Relaxed structures: Fe3O4

In Fe3O4, one Fe atom in 18 (site 1 of 2) was replaced by Al, Ni or Ga. All runs used one cell of 42 atoms, in which the atoms and the lattice relaxed.

Fe3O4 (Amm2), spin-polarized, relaxed in HSE06:
{"group": "Amm2", "cell": {"a": 9.867, "b": 2.783, "c": 9.832}, "sites": [["Fe", "2a", 0, 0, 0.1227], ["Fe", "2b", 0.5, 0, 0.8774], ["Fe", "4c", 0.1758, 0, 0.3713], ["Fe", "4c", 0.3242, 0, 0.6287], ["O", "2a", 0, 0, 0.4715], ["O", "2b", 0.5, 0, 0.5283], ["O", "4c", 0.1315, 0, 0.7237], ["O", "4c", 0.25, 0, 0.9998], ["O", "4c", 0.3685, 0, 0.2765]]}

Al substituting for Fe (site 1 of 2) in Fe3O4 (Amm2), 1 in 18, spin-polarized, relaxed in HSE06:
{"group": "Amm2", "cell": {"a": 9.86, "b": 8.332, "c": 9.792}, "sites": [["Al", "2a", 0, 0, 0.4542], ["Fe", "2b", 0.5, 0, 0.2066], ["Fe", "4c", 0.1747, 0, 0.7044], ["Fe", "4c", 0.3238, 0, 0.9628], ["Fe", "4d", 0, 0.155, 0.9577], ["Fe", "4e", 0.5, 0.1748, 0.7126], ["Fe", "8f", 0.175, 0.1785, 0.2052], ["Fe", "8f", 0.3241, 0.1516, 0.4615], ["O", "2a", 0, 0, 0.8041], ["O", "2b", 0.5, 0, 0.8616], ["O", "4c", 0.1344, 0, 0.0635], ["O", "4c", 0.2457, 0, 0.3227], ["O", "4c", 0.3725, 0, 0.6173], ["O", "4d", 0, 0.1614, 0.3114], ["O", "4e", 0.5, 0.1689, 0.3619], ["O", "8f", 0.1274, 0.1603, 0.5506], ["O", "8f", 0.2529, 0.1675, 0.8377], ["O", "8f", 0.3656, 0.1708, 0.1062]]}

Ni substituting for Fe (site 1 of 2) in Fe3O4 (Amm2), 1 in 18, spin-polarized, relaxed in r2SCAN (doubtful: the cells may differ in a second way, such as a distortion that only some of them made, so their differences needn't come from the stated change):
42
Lattice="4.1915 4.8995 0.012 -4.1915 4.8995 0.012 0 0.0247 9.8519" pbc="T T T"
O 1.392 4.962 0.12
Fe -0.06 3.625 0.744
Fe 2.844 3.625 0.744
Fe -2.8 3.636 0.8
O -1.335 2.176 1.193
O 1.392 2.227 1.196
O -0.073 7.076 1.205
Ni 1.392 5.887 1.949
O -0.053 4.625 2.479
O 2.837 4.625 2.479
O -2.8 4.68 2.485
Fe -0.065 1.225 2.57
Fe -1.342 6.125 2.582
O 1.392 2.183 3.766
O -1.336 2.259 3.83
O -0.071 7.158 3.842
Fe -2.8 3.566 4.152
Fe 0.096 3.702 4.218
Fe 2.688 3.702 4.218
O -4.181 4.904 4.889
O -1.418 4.904 4.889
O 1.392 4.945 5.108
Fe -2.8 6.161 5.698
Fe -0.087 6.201 5.655
Fe 2.871 6.201 5.655
O 0.013 2.743 6.131
O -1.421 7.642 6.143
O 1.392 7.604 6.117
Fe 1.392 3.758 7.33
Fe -1.489 3.706 7.417
O -2.8 5.228 7.424
O -0.016 5.195 7.416
O 2.8 5.195 7.416
Fe 0.081 8.606 7.429
O 0.001 2.766 8.696
O -1.409 7.665 8.708
O 1.392 7.576 8.772
Fe -0.091 6.182 9.092
Fe 2.874 6.182 9.092
Fe -2.8 6.213 9.169
O -1.398 4.906 9.855
O -0.01 9.806 9.867

Ni substituting for Fe (site 1 of 2) in Fe3O4 (Amm2), 1 in 18, spin-polarized, relaxed in PBEsol (doubtful: it relaxed to a cell whose proportions differ from the given one's by over 8%):
42
Lattice="4.1207 4.8713 0.0131 -4.1207 4.8713 0.0131 0 0.0268 9.7836" pbc="T T T"
O -1.369 4.858 0.014
O 4.106 4.858 0.014
O 1.368 4.956 0.123
Fe -2.752 3.631 0.812
Fe -0.036 3.609 0.753
Fe 2.773 3.609 0.753
O -1.328 2.18 1.177
O 1.368 2.21 1.163
O -0.056 7.052 1.19
Ni 1.368 5.857 1.933
Fe -0.081 1.23 2.54
O -0.042 4.597 2.477
O 2.779 4.597 2.477
O -2.752 4.678 2.458
Fe -1.303 6.101 2.553
O -1.308 2.242 3.821
O 1.368 2.185 3.763
O -0.076 7.113 3.834
Fe -2.752 3.552 4.091
Fe 0.083 3.679 4.177
Fe 2.654 3.679 4.177
O -1.395 4.861 4.883
O 0.011 9.732 4.896
O 1.368 4.89 5.081
Fe -0.072 6.165 5.615
Fe 2.809 6.165 5.615
Fe -2.752 6.125 5.678
O 0.015 2.717 6.084
O -1.399 7.588 6.098
O 1.368 7.555 6.091
Fe 1.368 3.732 7.295
Fe -1.428 3.672 7.353
O -2.752 5.171 7.375
O -0.028 5.158 7.36
O 2.765 5.158 7.36
Fe 0.044 8.543 7.366
O 0.007 2.762 8.644
O 1.368 7.549 8.71
O -1.39 7.633 8.657
Fe -0.099 6.156 8.999
Fe 2.836 6.156 8.999
Fe -2.752 6.173 9.083

Ni substituting for Fe (site 1 of 2) in Fe3O4 (Amm2), 1 in 18, spin-polarized, relaxed in HSE06 (doubtful: the cells may differ in a second way, such as a distortion that only some of them made, so their differences needn't come from the stated change):
42
Lattice="4.2133 4.8956 0.0198 -4.2133 4.8956 0.0198 0 0.0402 9.8775" pbc="T T T"
O 1.399 4.939 0.115
Fe -0.068 3.604 0.744
Fe 2.866 3.604 0.744
Fe -2.814 3.626 0.823
O -1.295 2.145 1.21
O 1.399 2.257 1.19
O -0.12 7.041 1.23
Ni 1.399 5.877 1.947
O -0.053 4.62 2.479
O 2.852 4.62 2.479
O -2.814 4.703 2.516
Fe -0.069 1.21 2.62
Fe -1.346 6.106 2.64
O 1.399 2.184 3.764
O -1.344 2.282 3.852
O -0.071 7.178 3.871
Fe -2.814 3.593 4.191
Fe 0.126 3.708 4.243
Fe 2.672 3.708 4.243
O -0.014 0.036 4.844
O -1.401 4.932 4.864
O 1.399 4.983 5.141
Fe -2.814 6.172 5.726
Fe -0.108 6.218 5.674
Fe 2.906 6.218 5.674
O 1.399 7.61 6.127
O 0 2.78 6.158
O -1.415 7.675 6.177
Fe 1.399 3.777 7.336
O -2.814 5.219 7.45
O -0.011 5.212 7.435
O 2.809 5.212 7.435
Fe -1.522 3.717 7.472
Fe 0.107 8.613 7.491
O -0.02 2.781 8.713
O -1.395 7.677 8.732
O 1.399 7.529 8.817
Fe -0.109 6.186 9.139
Fe 2.908 6.186 9.139
Fe -2.814 6.212 9.212
O -1.361 4.889 9.863
O 4.159 4.889 9.863

Ga substituting for Fe (site 1 of 2) in Fe3O4 (Amm2), 1 in 18, spin-polarized, relaxed in r2SCAN:
{"group": "Amm2", "cell": {"a": 9.862, "b": 8.336, "c": 9.816}, "sites": [["Fe", "2b", 0.5, 0, 0.2074], ["Fe", "4c", 0.1759, 0, 0.7044], ["Fe", "4c", 0.3259, 0, 0.9622], ["Fe", "4d", 0, 0.1535, 0.9582], ["Fe", "4e", 0.5, 0.1732, 0.7113], ["Fe", "8f", 0.175, 0.1753, 0.2054], ["Fe", "8f", 0.3249, 0.1565, 0.4615], ["Ga", "2a", 0, 0, 0.4539], ["O", "2a", 0, 0, 0.8011], ["O", "2b", 0.5, 0, 0.8612], ["O", "4c", 0.1336, 0, 0.062], ["O", "4c", 0.2471, 0, 0.3265], ["O", "4c", 0.3704, 0, 0.6141], ["O", "4d", 0, 0.167, 0.3104], ["O", "4e", 0.5, 0.1655, 0.3617], ["O", "8f", 0.1304, 0.1627, 0.5535], ["O", "8f", 0.2526, 0.1661, 0.8362], ["O", "8f", 0.3675, 0.1678, 0.1071]]}
